Relaxed structures: Cs2AgSbCl6

In Cs2AgSbCl6, every Cs atom was replaced by K or Rb. Each began in the structure of Cs2AgSbCl6, and the atoms and the lattice relaxed within its symmetry.

Rb2AgSbCl6 (Fm-3m), unstable to distortion according to a learned potential, relaxed in PBE (GPAW):
{"group": "Fm-3m", "cell": {"a": 10.746}, "sites": [["Ag", "4b", 0, 0, 0.5], ["Cl", "24e", 0, 0, 0.2477], ["Rb", "8c", 0.25, 0.25, 0.25], ["Sb", "4a", 0, 0, 0]]}

Rb2AgSbCl6 (Fm-3m), held on the lattice of Cs2AgSbCl6, relaxed in PBEsol (VASP):
{"group": "Fm-3m", "cell": {"a": 10.566}, "sites": [["Ag", "4b", 0, 0, 0.5], ["Cl", "24e", 0, 0, 0.2498], ["Rb", "8c", 0.25, 0.25, 0.25], ["Sb", "4a", 0, 0, 0]]}

Rb2AgSbCl6 (Fm-3m), held on the lattice of Cs2AgSbCl6, relaxed in PBE (GPAW):
{"group": "Fm-3m", "cell": {"a": 10.838}, "sites": [["Ag", "4b", 0, 0, 0.5], ["Cl", "24e", 0, 0, 0.2467], ["Rb", "8c", 0.25, 0.25, 0.25], ["Sb", "4a", 0, 0, 0]]}
